Crystal record: CsAg2Br3 (Cmcm)

This crystal was built from CsCu2Br3 (Cmcm) by replacing Cu by Ag.

Structure relaxed by PBEsol in the program VASP. Also run on that structure: rSCAN (VASP). Relaxed separately: the machine-learned potential SevenNet-0.

Computing times, on virtual CPUs of a shared Intel Xeon server
Method | k-points | One run
PBEsol (VASP) | 3×3×5 | 4.1 min on 1 CPU
rSCAN (VASP) | 3×3×5 | 18 min on 1 CPU
SevenNet-0 | n/a | under 1 s on 1 CPU
One run is the wall time to compute the 12-atom cell from scratch, at fixed geometry with those k-points, plus any analysis of its bands, orbitals and charges, which differs between methods.

The formation energy's elemental references include the Br2 molecule.

{"space_group": "Cmcm (No. 63)", "abc_angstrom": [10.446, 13.268, 5.712], "angles": [90, 90, 90], "sites": [["Ag", "8e", 0.1831, 0, 0], ["Br", "4c", 0, 0.1092, 0.25], ["Br", "8g", 0.2027, 0.3611, 0.25], ["Cs", "4c", 0, 0.7103, 0.25]]}

Cs has 8 Br at 3.68 to 3.73 Å.

Property | PBEsol | SevenNet-0 | rSCAN
Band gap (eV) | 2.09 | n/a | 2.63
Formation energy (eV/atom) | −0.923 | −0.961 | n/a
Volume per atom (Å³) | 32.99 | 37.75 | n/a
Bulk modulus (GPa) | 12 | 9 | n/a
Harmonic-mean electron mass (m_e) | 0.320 | n/a | 0.354
Harmonic-mean hole mass (m_e) | 1.06 | n/a | 1.18
Long-wavelength refractive index | 1.93 | n/a | n/a
Shear modulus (GPa) | 5 | 4 | n/a
Debye temperature from elasticity (K) | 104 | 91 | n/a
Highest TO phonon at Γ (cm⁻¹) | 186 | 159 | n/a

In PBEsol the gap is direct; the valence edge is mainly Br p and Ag d; the conduction edge is mainly Ag s, Br p and Br s.

At 0 K, PBEsol finds a vibration that is very soft or unstable.